Relaxed structures: Sn2Ge3Si3

In Sn2Ge3Si3, a fraction x of the Sn atoms was replaced by Pb. Every composition used one cell of 8 atoms with 2 of these sites, and the atoms and the lattice relaxed.

Sn2Ge3Si3 (Pm), relaxed in r2SCAN (our DFT code):
{"group": "Pm", "cell": {"a": 5.813, "b": 4.099, "c": 8.195, "beta": 90.17}, "sites": [["Ge", "1a", 0.7609, 0, 0.7335], ["Ge", "1b", 0.216, 0.5, 0.9931], ["Ge", "1b", 0.2598, 0.5, 0.5083], ["Si", "1a", 0.4924, 0, 0.5129], ["Si", "1b", 0.0265, 0.5, 0.2584], ["Si", "1b", 0.9921, 0.5, 0.7409], ["Sn", "1a", 0.4908, 0, 0.9872], ["Sn", "1a", 0.7615, 0, 0.2656]]}

Sn2Ge3Si3 (Pm), relaxed in PBEsol (our DFT code):
{"group": "Pm", "cell": {"a": 5.8, "b": 4.09, "c": 8.18, "beta": 90.18}, "sites": [["Ge", "1a", 0.7616, 0, 0.7331], ["Ge", "1b", 0.2154, 0.5, 0.9932], ["Ge", "1b", 0.2598, 0.5, 0.5085], ["Si", "1a", 0.4918, 0, 0.5129], ["Si", "1b", 0.0266, 0.5, 0.2587], ["Si", "1b", 0.9923, 0.5, 0.7407], ["Sn", "1a", 0.4914, 0, 0.9869], ["Sn", "1a", 0.7611, 0, 0.2659]]}

Sn2Ge3Si3 (Pm), relaxed in AM05 (VASP):
{"group": "Pm", "cell": {"a": 5.823, "b": 4.106, "c": 8.209, "beta": 90.17}, "sites": [["Ge", "1a", 0.7613, 0, 0.7335], ["Ge", "1b", 0.2161, 0.5, 0.9933], ["Ge", "1b", 0.2596, 0.5, 0.5083], ["Si", "1a", 0.492, 0, 0.5128], ["Si", "1b", 0.0263, 0.5, 0.2585], ["Si", "1b", 0.9924, 0.5, 0.7408], ["Sn", "1a", 0.4912, 0, 0.9873], ["Sn", "1a", 0.7611, 0, 0.2655]]}

Sn2Ge3Si3 (Pm), relaxed in N12 (VASP):
{"group": "Pm", "cell": {"a": 5.778, "b": 4.071, "c": 8.138, "beta": 90.16}, "sites": [["Ge", "1a", 0.762, 0, 0.7325], ["Ge", "1b", 0.2138, 0.5, 0.9933], ["Ge", "1b", 0.2603, 0.5, 0.5082], ["Si", "1a", 0.4921, 0, 0.513], ["Si", "1b", 0.0265, 0.5, 0.259], ["Si", "1b", 0.9923, 0.5, 0.7403], ["Sn", "1a", 0.4908, 0, 0.9871], ["Sn", "1a", 0.7622, 0, 0.2667]]}

Sn2Ge3Si3 (Pm), relaxed in r2SCAN+SOC (our DFT code):
{"group": "Pm", "cell": {"a": 5.813, "b": 4.098, "c": 8.194, "beta": 90.17}, "sites": [["Ge", "1a", 0.7609, 0, 0.7336], ["Ge", "1b", 0.2161, 0.5, 0.9931], ["Ge", "1b", 0.2597, 0.5, 0.5082], ["Si", "1a", 0.4925, 0, 0.5129], ["Si", "1b", 0.0264, 0.5, 0.2583], ["Si", "1b", 0.9921, 0.5, 0.7409], ["Sn", "1a", 0.4909, 0, 0.9873], ["Sn", "1a", 0.7615, 0, 0.2656]]}

Sn2Ge3Si3 (Pm), relaxed in HSE06 (our DFT code):
{"group": "Pm", "cell": {"a": 5.81, "b": 4.1, "c": 8.196, "beta": 90.17}, "sites": [["Ge", "1a", 0.7608, 0, 0.7338], ["Ge", "1b", 0.2164, 0.5, 0.9933], ["Ge", "1b", 0.2597, 0.5, 0.5081], ["Si", "1a", 0.4926, 0, 0.5125], ["Si", "1b", 0.0257, 0.5, 0.2584], ["Si", "1b", 0.9923, 0.5, 0.7409], ["Sn", "1a", 0.4909, 0, 0.9875], ["Sn", "1a", 0.7614, 0, 0.2654]]}

Sn2Ge3Si3 (Pm), relaxed in HSE12s+SOC (our DFT code):
{"group": "Pm", "cell": {"a": 5.804, "b": 4.096, "c": 8.188, "beta": 90.17}, "sites": [["Ge", "1a", 0.7607, 0, 0.7339], ["Ge", "1b", 0.2166, 0.5, 0.9934], ["Ge", "1b", 0.2597, 0.5, 0.508], ["Si", "1a", 0.4927, 0, 0.5124], ["Si", "1b", 0.0256, 0.5, 0.2583], ["Si", "1b", 0.9924, 0.5, 0.741], ["Sn", "1a", 0.491, 0, 0.9876], ["Sn", "1a", 0.7614, 0, 0.2654]]}

Sn2Ge3Si3 (Pm), relaxed in LDA (SIESTA):
{"group": "Pm", "cell": {"a": 5.786, "b": 4.086, "c": 8.165, "beta": 90.18}, "sites": [["Ge", "1a", 0.7614, 0, 0.7335], ["Ge", "1b", 0.2165, 0.5, 0.9936], ["Ge", "1b", 0.2596, 0.5, 0.5083], ["Si", "1a", 0.492, 0, 0.5124], ["Si", "1b", 0.0254, 0.5, 0.2585], ["Si", "1b", 0.9925, 0.5, 0.7411], ["Sn", "1a", 0.4917, 0, 0.9872], ["Sn", "1a", 0.7608, 0, 0.2654]]}

SnPbGe3Si3 (Pm), relaxed in AM05 (VASP):
{"group": "Pm", "cell": {"a": 5.895, "b": 4.124, "c": 8.26, "beta": 90.28}, "sites": [["Ge", "1a", 0.7653, 0, 0.7272], ["Ge", "1b", 0.2046, 0.5, 0.994], ["Ge", "1b", 0.2619, 0.5, 0.5085], ["Pb", "1a", 0.4942, 0, 0.9874], ["Si", "1a", 0.4911, 0, 0.5126], ["Si", "1b", 0.026, 0.5, 0.2611], ["Si", "1b", 0.9928, 0.5, 0.7381], ["Sn", "1a", 0.7641, 0, 0.2711]]}

SnPbGe3Si3 (Pm), relaxed in N12 (VASP):
{"group": "Pm", "cell": {"a": 5.853, "b": 4.09, "c": 8.194, "beta": 90.24}, "sites": [["Ge", "1a", 0.7661, 0, 0.7257], ["Ge", "1b", 0.2017, 0.5, 0.9939], ["Ge", "1b", 0.2626, 0.5, 0.5084], ["Pb", "1a", 0.4936, 0, 0.9871], ["Si", "1a", 0.4913, 0, 0.5129], ["Si", "1b", 0.0263, 0.5, 0.2618], ["Si", "1b", 0.9928, 0.5, 0.7374], ["Sn", "1a", 0.7656, 0, 0.2728]]}

SnPbGe3Si3 (Pm), relaxed in r2SCAN+SOC (our DFT code):
{"group": "Pm", "cell": {"a": 5.869, "b": 4.119, "c": 8.234, "beta": 90.25}, "sites": [["Ge", "1a", 0.7644, 0, 0.7282], ["Ge", "1b", 0.2065, 0.5, 0.9937], ["Ge", "1b", 0.2618, 0.5, 0.5084], ["Pb", "1a", 0.4927, 0, 0.9875], ["Si", "1a", 0.4917, 0, 0.5127], ["Si", "1b", 0.0259, 0.5, 0.2605], ["Si", "1b", 0.9924, 0.5, 0.7387], ["Sn", "1a", 0.7645, 0, 0.2704]]}

SnPbGe3Si3 (Pm), relaxed in HSE06 (our DFT code):
{"group": "Pm", "cell": {"a": 5.861, "b": 4.123, "c": 8.239, "beta": 90.23}, "sites": [["Ge", "1a", 0.7642, 0, 0.7287], ["Ge", "1b", 0.2071, 0.5, 0.9939], ["Ge", "1b", 0.2619, 0.5, 0.5081], ["Pb", "1a", 0.4924, 0, 0.9877], ["Si", "1a", 0.4921, 0, 0.5123], ["Si", "1b", 0.0252, 0.5, 0.2605], ["Si", "1b", 0.9925, 0.5, 0.7387], ["Sn", "1a", 0.7645, 0, 0.2701]]}

SnPbGe3Si3 (Pm), relaxed in HSE12s+SOC (our DFT code):
{"group": "Pm", "cell": {"a": 5.849, "b": 4.118, "c": 8.223, "beta": 90.24}, "sites": [["Ge", "1a", 0.7639, 0, 0.7291], ["Ge", "1b", 0.2083, 0.5, 0.9939], ["Ge", "1b", 0.2616, 0.5, 0.5081], ["Pb", "1a", 0.4924, 0, 0.9877], ["Si", "1a", 0.4919, 0, 0.5123], ["Si", "1b", 0.025, 0.5, 0.2602], ["Si", "1b", 0.9925, 0.5, 0.739], ["Sn", "1a", 0.7643, 0, 0.2697]]}

SnPbGe3Si3 (Pm), relaxed in LDA (SIESTA):
{"group": "Pm", "cell": {"a": 5.855, "b": 4.103, "c": 8.217, "beta": 90.28}, "sites": [["Ge", "1a", 0.7654, 0, 0.7272], ["Ge", "1b", 0.2052, 0.5, 0.9944], ["Ge", "1b", 0.2619, 0.5, 0.5086], ["Pb", "1a", 0.4943, 0, 0.987], ["Si", "1a", 0.4912, 0, 0.5122], ["Si", "1b", 0.0252, 0.5, 0.2612], ["Si", "1b", 0.993, 0.5, 0.7386], ["Sn", "1a", 0.7638, 0, 0.2708]]}

Pb2Ge3Si3 (Pm), relaxed in PBEsol (our DFT code):
{"group": "Pm", "cell": {"a": 5.937, "b": 4.128, "c": 8.273, "beta": 90.29}, "sites": [["Ge", "1a", 0.7664, 0, 0.7265], ["Ge", "1b", 0.204, 0.5, 0.9915], ["Ge", "1b", 0.2618, 0.5, 0.5112], ["Pb", "1a", 0.4909, 0, 0.9821], ["Pb", "1a", 0.7627, 0, 0.2717], ["Si", "1a", 0.4872, 0, 0.5188], ["Si", "1b", 0.0368, 0.5, 0.2605], ["Si", "1b", 0.9901, 0.5, 0.7378]]}

Pb2Ge3Si3 (Pm), relaxed in AM05 (VASP):
{"group": "Pm", "cell": {"a": 5.967, "b": 4.149, "c": 8.308, "beta": 90.36}, "sites": [["Ge", "1a", 0.7664, 0, 0.7268], ["Ge", "1b", 0.2048, 0.5, 0.9917], ["Ge", "1b", 0.2617, 0.5, 0.5115], ["Pb", "1a", 0.4912, 0, 0.9823], ["Pb", "1a", 0.7615, 0, 0.2701], ["Si", "1a", 0.4871, 0, 0.519], ["Si", "1b", 0.0371, 0.5, 0.2605], ["Si", "1b", 0.9902, 0.5, 0.7381]]}

Pb2Ge3Si3 (Pm), relaxed in r2SCAN+SOC (our DFT code):
{"group": "Pm", "cell": {"a": 5.928, "b": 4.139, "c": 8.282, "beta": 90.34}, "sites": [["Ge", "1a", 0.7648, 0, 0.7279], ["Ge", "1b", 0.2061, 0.5, 0.9918], ["Ge", "1b", 0.2616, 0.5, 0.5104], ["Pb", "1a", 0.4901, 0, 0.9833], ["Pb", "1a", 0.7636, 0, 0.2709], ["Si", "1a", 0.4886, 0, 0.5177], ["Si", "1b", 0.035, 0.5, 0.2596], ["Si", "1b", 0.9902, 0.5, 0.7383]]}

Pb2Ge3Si3 (Pm), relaxed in HSE06 (our DFT code):
{"group": "Pm", "cell": {"a": 5.913, "b": 4.149, "c": 8.288, "beta": 90.32}, "sites": [["Ge", "1a", 0.7645, 0, 0.7286], ["Ge", "1b", 0.2072, 0.5, 0.9919], ["Ge", "1b", 0.2616, 0.5, 0.5103], ["Pb", "1a", 0.4896, 0, 0.9835], ["Pb", "1a", 0.7637, 0, 0.2703], ["Si", "1a", 0.489, 0, 0.5171], ["Si", "1b", 0.034, 0.5, 0.2598], ["Si", "1b", 0.9903, 0.5, 0.7385]]}

Pb2Ge3Si3 (Pm), relaxed in HSE12s+SOC (our DFT code):
{"group": "Pm", "cell": {"a": 5.896, "b": 4.141, "c": 8.265, "beta": 90.33}, "sites": [["Ge", "1a", 0.7643, 0, 0.729], ["Ge", "1b", 0.2084, 0.5, 0.9922], ["Ge", "1b", 0.2614, 0.5, 0.5099], ["Pb", "1a", 0.4897, 0, 0.9839], ["Pb", "1a", 0.7637, 0, 0.2701], ["Si", "1a", 0.4891, 0, 0.5166], ["Si", "1b", 0.0328, 0.5, 0.2595], ["Si", "1b", 0.9906, 0.5, 0.7388]]}

Pb2Ge3Si3 (Pm), relaxed in LDA (SIESTA):
{"group": "Pm", "cell": {"a": 5.922, "b": 4.125, "c": 8.265, "beta": 90.32}, "sites": [["Ge", "1a", 0.7662, 0, 0.7267], ["Ge", "1b", 0.2051, 0.5, 0.992], ["Ge", "1b", 0.2616, 0.5, 0.5112], ["Pb", "1a", 0.4914, 0, 0.9822], ["Pb", "1a", 0.7623, 0, 0.2711], ["Si", "1a", 0.4875, 0, 0.5181], ["Si", "1b", 0.0356, 0.5, 0.2604], ["Si", "1b", 0.9904, 0.5, 0.7383]]}
